Computed properties of HgMgTe2 (P63mc)

This crystal was derived from HgZnS2 (P63mc; itself made from ZnS by substitution) by replacing S by Te, then replacing Zn by Mg.

Method
PBE: plane-wave DFT (VASP), gave the structure
HSEsol: hybrid DFT (VASP), at the PBE geometry
MACE-MPA-0: machine-learned potential, relaxed for itself

Spin-orbit coupling is left out of the properties listed below, though the crystal holds Hg and Te.

Structure
The crystal is hexagonal (P63mc). Its primitive cell in extended XYZ format, in Å:
8
Lattice="4.6688 0 0 -2.3344 4.0433 0 0 0 15.1019" pbc="T T T"
Te 2.334 1.348 14.223
Te 0 2.696 6.672
Te 0 0 10.345
Te 0 0 2.794
Mg 0 0 7.515
Mg 0 0 15.066
Hg 2.334 1.348 11.334
Hg 0 2.696 3.783

Mg has 4 Te at 2.82 to 2.83 Å; Hg has 4 Te at 2.87 to 2.89 Å.

Properties
Property | Method and value
Band gap (eV) | PBE gives 0.22, HSEsol gives 0.83
Formation energy (eV/atom) | PBE gives −0.508, MACE-MPA-0 gives −0.538
Volume per atom (Å³) | PBE gives 35.64, MACE-MPA-0 gives 35.85
Bulk modulus (GPa) | PBE gives 34, MACE-MPA-0 gives 34
Shear modulus (GPa) | PBE gives 12, MACE-MPA-0 gives 13
Debye temperature from elasticity (K) | PBE gives 150, MACE-MPA-0 gives 157

The PBE gap is so narrow that the bands may be crossed or inverted. In GPAW, PBE gives a band gap of 0.31 eV.

Stability
At 0 K, PBE finds no imaginary vibration at the zone centre.